ZrNb2Co9 (I4/mmm)

The starting structure is that of ZrNb2Pd9 (I4/mmm), with Pd replaced by Co.

VASP relaxed the atoms and the lattice in PBE, with PBE PAW potentials (Co, Zr_sv, Nb_pv), a 520 eV cutoff, Gaussian smearing of 0.1 eV and 7×7×7 k-points along the computed cell's own vectors. The spins are collinear and spin–orbit coupling is left out, so no moment has an orbital part. An atom's moment is the part within a sphere round it, so the atoms' moments needn't add up to the cell's. In a test, such moments on V to Ni lay typically 0.2 to 0.4 μB from measured ordered moments. In a test, a search of spin orders like the one below ended with antiparallel spins for three in four known antiferromagnets, and with parallel ones for seven in eight ferromagnets.

Computing times, on virtual CPUs of a shared server
Method | k-points | Work | Runs | Total CPU time
PBE (VASP) | 7×7×7 | 1 cell of 12 atoms, relaxed | 6 | 44 h
A total includes any relaxation, mostly from another method's geometry, and further runs for band edges, spin states, other properties or references, whose cells and meshes can differ.

The PBE formation energy is against the pure elements, each relaxed by the same method, and has no fitted corrections. In a test on known compounds, such values lay typically 0.05 eV per atom from measured enthalpies, and over 0.18 in one case of ten. It doesn't show whether the crystal is stable against other compounds.

The crystal is tetragonal, I4/mmm (No. 139), with a = 3.681 Å, c = 22.383 Å. These and the sites are of the conventional cell, and the computed one has 12 atoms.

Element | Site | Position | Spin moment in PBE (μB)
Co | 8g | 0, 1/2, 0.0872 | 1.02
Co | 4d | 0, 1/2, 1/4 | 0.87
Co | 2b | 0, 0, 1/2 | 1.01
Co | 4e | 0, 0, 0.1673 | 1.07
Zr | 2a | 0, 0, 0 | −0.23
Nb | 4e | 0, 0, 0.3316 | −0.37

Property | Method and value
Net spin moment of the 12-atom cell | PBE gives 7.76 μB
Formation energy | PBE gives −0.088 eV/atom
Volume | PBE gives 12.64 Å³ per atom

In PBE the state given has antiparallel spins that don't cancel, and no gap or one of under 0.1 eV. Its spins started with sizes of 2.5 μB on Co. The crystal was first relaxed from a start with parallel spins, and two other patterns of signs were then tried at that geometry. The first state is the one given. The nearest other had antiparallel spins that cancel, and lay 21 meV per atom of Co above it. An order that wasn't tried may lie lower. The relaxation kept the symmetry of the atoms and their starting spins. Any distortions of under 0.02 Å were then averaged out.